Crystal record: PbHg2Sn2S5 (I4/mmm)

PbHg2Sn2S5 was modelled from PbCd2Sn2S5 (I4/mmm; itself made from PbSn4Te5 by substitution) by replacing Cd by Hg.

How was it computed?
The geometry is from PBE (420 eV cutoff) under symmetry constraints. Values from the machine-learned potential PET-OMat-S and r2SCAN+rVV10 follow a separate relaxation.

Computing times, on virtual CPUs of a shared Intel Xeon (Granite Rapids) server
Method | k-points | One run
PBE | 10×10×10 | 3.1 min on 2 CPUs
r2SCAN+rVV10 | 10×10×10 | 1.9 min on 2 CPUs
PET-OMat-S | n/a | under 1 s on 1 CPU
One run is the wall time to compute the 10-atom cell from scratch, at fixed geometry with those k-points, plus any analysis of its bands, orbitals and charges, which differs between methods.

A machine-learned potential finds that this structure, once disturbed, distorts and gains at least 44 meV per atom. The density of states is a broadened average over interpolated bands, and can be 20% or more from the value at the Fermi level itself. The formation energy's elemental references include the S8 molecule. A review of the runs doubts the volume per atom and formation energy from PBE, r2SCAN+rVV10 and PET-OMat-S, as the cell's symmetry or starting geometry may have kept it from a lower structure.

Where are the atoms?
The crystal is tetragonal (I4/mmm). Its primitive cell in extended XYZ format, in Å:
10
Lattice="-2.0652 2.0652 14.1383 2.0652 -2.0652 14.1383 2.0652 2.0652 -14.1383" pbc="T T T"
S 0 0 3.011
S 0 0 14.138
S 0 0 25.266
S 0 0 8.396
S 0 0 19.881
Hg 0 0 22.528
Hg 0 0 5.749
Sn 0 0 11.15
Sn 0 0 17.126
Pb 0 0 0

What is known of its stability?
At 0 K, PET-OMat-S finds it unstable, with imaginary vibration at the zone centre (down to 62i cm⁻¹).

What does the calculation predict?
Method | Formation energy (eV/atom) | Volume per atom (Å³) | Density of states within 0.4 eV of E_F (states/eV per atom)
PBE | −0.262 | 24.12 | 0.17
PET-OMat-S | −0.259 | 24.13 | n/a
r2SCAN+rVV10 | −0.400 | 23.18 | 0.15

It has no band gap in PBE.